Relaxed structures: HfZrGa2

In HfZrGa2, one Ga atom in 16 (next to 2 Ga, 3 Hf and 4 Zr) was replaced by Si or Pb. All runs used one cell of 32 atoms, in which the atoms and the lattice relaxed.

HfZrGa2 (Cc), relaxed in r2SCAN:
{"group": "Cc", "cell": {"a": 5.442, "b": 5.442, "c": 10.52, "beta": 104.97}, "sites": [["Ga", "4a", 0.2374, 0.3749, 0.2247], ["Ga", "4a", 0.4075, 0.1251, 0.065], ["Hf", "4a", 0.3752, 0.3749, 0.5004], ["Zr", "4a", 0.2696, 0.125, 0.7893]]}

HfZrGa2 (Cc), relaxed in PBEsol:
{"group": "Cc", "cell": {"a": 5.401, "b": 5.401, "c": 10.452, "beta": 104.96}, "sites": [["Ga", "4a", 0.2376, 0.375, 0.2251], ["Ga", "4a", 0.4073, 0.125, 0.0647], ["Hf", "4a", 0.375, 0.375, 0.5], ["Zr", "4a", 0.2698, 0.125, 0.7896]]}

Si substituting for Ga (next to 2 Ga, 3 Hf and 4 Zr) in HfZrGa2 (Cc), 1 in 16, relaxed in r2SCAN:
32
Lattice="0.0001 -7.6694 0.0002 7.6867 -0.0001 -0.0002 -1.9219 -1.9176 10.1541" pbc="T T T"
Hf 0.001 -7.669 0.014
Hf 3.843 -7.67 0.009
Ga 1.921 -5.749 0.663
Ga 5.766 -5.749 0.666
Ga 1.921 -1.92 0.661
Ga 5.766 -1.92 0.661
Ga 3.841 -5.75 2.284
Ga 0.001 -5.745 2.281
Ga 0 -1.925 2.275
Ga 3.842 -1.92 2.279
Zr 1.92 -7.669 2.942
Zr 5.766 -7.669 2.94
Zr 5.763 -3.835 2.949
Zr 1.923 -3.835 2.95
Hf -0.004 -5.752 5.092
Hf 3.847 -5.752 5.094
Hf 0.008 -1.917 5.077
Hf 3.835 -1.917 5.079
Ga 1.922 -7.674 5.741
Ga 5.765 -7.672 5.735
Ga 1.922 -3.83 5.744
Ga 5.766 -3.832 5.738
Si 5.764 -5.753 7.339
Ga 1.921 -5.753 7.353
Ga 1.921 -1.918 7.378
Ga 5.765 -1.918 7.361
Zr -0.019 -7.64 8.014
Zr 3.863 -7.641 8.016
Zr -0.019 -3.865 8.014
Zr 3.862 -3.865 8.014
Hf 1.921 -5.752 10.145
Hf 5.766 -5.752 10.101

Si substituting for Ga (next to 2 Ga, 3 Hf and 4 Zr) in HfZrGa2 (Cc), 1 in 16, relaxed in PBEsol:
32
Lattice="0 -7.6137 0 7.6289 0 0 -1.9072 -1.9034 10.0896" pbc="T T T"
Hf 0.001 -7.614 0.01
Hf 3.814 -7.614 0.007
Ga 1.907 -5.707 0.655
Ga 5.723 -5.706 0.658
Ga 1.907 -1.906 0.653
Ga 5.723 -1.906 0.653
Ga 0.001 -5.704 2.272
Ga 3.812 -5.708 2.275
Ga 0 -1.911 2.266
Ga 3.814 -1.906 2.269
Zr 1.906 -7.614 2.924
Zr 5.723 -7.613 2.922
Zr 1.908 -3.807 2.933
Zr 5.72 -3.807 2.932
Hf 0.008 -1.903 5.041
Hf 3.807 -1.903 5.044
Hf -0.003 -5.71 5.056
Hf 3.818 -5.71 5.058
Ga 1.908 -7.617 5.7
Ga 5.722 -7.617 5.695
Ga 1.907 -3.802 5.704
Ga 5.722 -3.803 5.698
Ga 1.907 -5.712 7.312
Si 5.721 -5.711 7.298
Ga 1.906 -1.903 7.337
Ga 5.721 -1.903 7.319
Zr -0.019 -7.585 7.965
Zr 3.834 -7.586 7.966
Zr -0.019 -3.836 7.964
Zr 3.834 -3.836 7.964
Hf 5.722 -5.71 10.036
Hf 1.907 -5.71 10.078

Pb substituting for Ga (next to 2 Ga, 3 Hf and 4 Zr) in HfZrGa2 (Cc), 1 in 16, relaxed in r2SCAN:
32
Lattice="0.0001 -7.7589 -0.0001 7.7135 -0.0001 0 -1.9284 -1.9396 10.2267" pbc="T T T"
Hf 3.856 -3.877 0.015
Hf 0.002 -3.877 0.161
Ga 1.931 -5.825 0.668
Ga 5.784 -5.825 0.665
Ga 1.931 -1.932 0.675
Ga 5.783 -1.933 0.675
Ga 0.004 -5.842 2.302
Ga 3.852 -5.821 2.285
Ga 0 -1.919 2.315
Ga 3.855 -1.939 2.298
Zr 5.775 -7.75 2.946
Zr 5.788 -3.888 2.928
Zr 1.937 -7.758 2.971
Zr 1.924 -3.881 2.953
Hf 0.007 -5.818 5.08
Hf 3.851 -5.821 5.073
Hf 0.035 -1.94 5.111
Hf 3.822 -1.938 5.104
Ga 5.785 -7.831 5.703
Ga 5.784 -3.808 5.695
Ga 1.929 -7.731 5.775
Ga 1.931 -3.907 5.769
Ga 1.928 -5.819 7.43
Ga 1.928 -1.941 7.354
Ga 5.784 -1.942 7.398
Pb 5.784 -5.818 7.497
Zr 0.06 -7.847 8.097
Zr 3.797 -7.848 8.098
Zr 0.061 -3.791 8.097
Zr 3.796 -3.791 8.1
Hf 1.929 -1.942 10.21
Hf 5.785 -1.942 10.221

Pb substituting for Ga (next to 2 Ga, 3 Hf and 4 Zr) in HfZrGa2 (Cc), 1 in 16, relaxed in PBEsol:
32
Lattice="0.0001 -7.6997 -0.0003 7.6547 -0.0001 0.0001 -1.9135 -1.9245 10.1626" pbc="T T T"
Hf 3.827 -3.848 0.013
Hf 0.001 -3.848 0.16
Ga 1.916 -5.782 0.661
Ga 5.739 -5.782 0.658
Ga 1.917 -1.916 0.668
Ga 5.739 -1.916 0.667
Ga 0.005 -5.799 2.292
Ga 3.822 -5.777 2.276
Ga 0 -1.903 2.305
Ga 3.826 -1.924 2.289
Zr 5.731 -7.692 2.93
Zr 1.909 -3.851 2.935
Zr 5.744 -3.858 2.908
Zr 1.922 -7.699 2.957
Hf 0.005 -5.775 5.046
Hf 3.823 -5.776 5.038
Hf 0.037 -1.924 5.076
Hf 3.791 -1.923 5.068
Ga 5.741 -7.77 5.665
Ga 1.915 -7.67 5.737
Ga 1.916 -3.878 5.729
Ga 5.74 -3.779 5.654
Ga 1.914 -1.926 7.31
Ga 1.913 -5.774 7.389
Ga 5.74 -1.927 7.355
Pb 5.74 -5.773 7.452
Zr 0.06 -7.786 8.048
Zr 3.768 -7.787 8.049
Zr 0.061 -3.763 8.049
Zr 3.767 -3.762 8.052
Hf 1.914 -1.926 10.14
Hf 5.741 -1.926 10.153
